Trigonal Mn20Ni3C6 from first principles

The starting structure is that of Mn23B3C3 (R3m), with the Mn on one of its sites replaced by Ni, and B replaced by C.

VASP relaxed the atoms and the lattice in PBE, with PBE PAW potentials (C, Mn_pv, Ni_pv), a 520 eV cutoff, Gaussian smearing of 0.1 eV and 5×5×5 k-points along the computed cell's own vectors. The spins are collinear and spin–orbit coupling is left out, so no moment has an orbital part. An atom's moment is the part within a sphere round it, so the atoms' moments needn't add up to the cell's. In a test, such moments on V to Ni lay typically 0.2 to 0.4 μB from measured ordered moments. In a test, a search of spin orders like the one below ended with antiparallel spins for three in four known antiferromagnets, and with parallel ones for seven in eight ferromagnets.

Computing times, on virtual CPUs of a shared Intel Xeon server
Method | k-points | Work | Runs | Total CPU time
PBE (VASP) | 5×5×5 | 1 cell of 29 atoms, relaxed | 4 | 35 h
A total includes any relaxation, mostly from another method's geometry, and further runs for band edges, spin states, other properties or references, whose cells and meshes can differ.

The PBE formation energy is against the pure elements, each relaxed by the same method, and has no fitted corrections. In a test on known compounds, such values lay typically 0.05 eV per atom from measured enthalpies, and over 0.18 in one case of ten. It doesn't show whether the crystal is stable against other compounds.

The crystal is trigonal (R3m). Its 29-atom cell in fractional coordinates:
a, b, c = 7.361, 7.361, 7.361 Å; α, β, γ = 59.78°, 59.78°, 59.78°
C 0.7273 0.2725 0.2725
C 0.2725 0.2725 0.7273
C 0.2725 0.7273 0.2725
C 0.2705 0.7285 0.7285
C 0.7285 0.7285 0.2705
C 0.7285 0.2705 0.7285
Mn 0.3823 0.3823 0.3823
Mn 0.6162 0.6162 0.6162
Mn 0.6167 0.1517 0.6167
Mn 0.6167 0.6167 0.1517
Mn 0.1517 0.6167 0.6167
Mn 0.3353 0.9968 0.9968
Mn 0.9968 0.9968 0.3353
Mn 0.9968 0.3353 0.9968
Mn 0.9986 0.6657 0.3366
Mn 0.3366 0.6657 0.9986
Mn 0.9983 0.6671 0.9983
Mn 0.9986 0.3366 0.6657
Mn 0.9983 0.9983 0.6671
Mn 0.3366 0.9986 0.6657
Mn 0.6671 0.9983 0.9983
Mn 0.6657 0.3366 0.9986
Mn 0.6657 0.9986 0.3366
Mn 0.9979 0.9979 0.9979
Mn 0.2564 0.2564 0.2564
Mn 0.7499 0.7499 0.7499
Ni 0.3801 0.8576 0.3801
Ni 0.3801 0.3801 0.8576
Ni 0.8576 0.3801 0.3801

Spin moments in μB, in the same order of atoms:
PBE: −0.03 −0.03 −0.03 −0.04 −0.04 −0.04 −1.35 1.94 1.80 1.80 1.80 0.04 0.04 0.04 0.27 0.27 0.37 0.27 0.37 0.27 0.37 0.27 0.27 −1.44 2.92 −2.66 0.30 0.30 0.30

Net spin moment of the 29-atom cell: PBE gives 8.28 μB
Formation energy: PBE gives −0.034 eV/atom
Volume: PBE gives 9.68 Å³ per atom

In PBE the state given has antiparallel spins that don't cancel, and no gap or one of under 0.1 eV. Its spins started with sizes of 4 μB on Mn and 1.5 μB on Ni. The crystal was first relaxed from a start with parallel spins, and two other patterns of signs were then tried at that geometry. The first state is the one given. The nearest other had antiparallel spins that don't cancel, with a net moment of 9.59 μB for this cell, and lay within 1 meV per atom of Mn of it, above or below. So small a difference leaves the true order open. The relaxation kept the symmetry of the atoms and their starting spins. Any distortions of under 0.02 Å were then averaged out.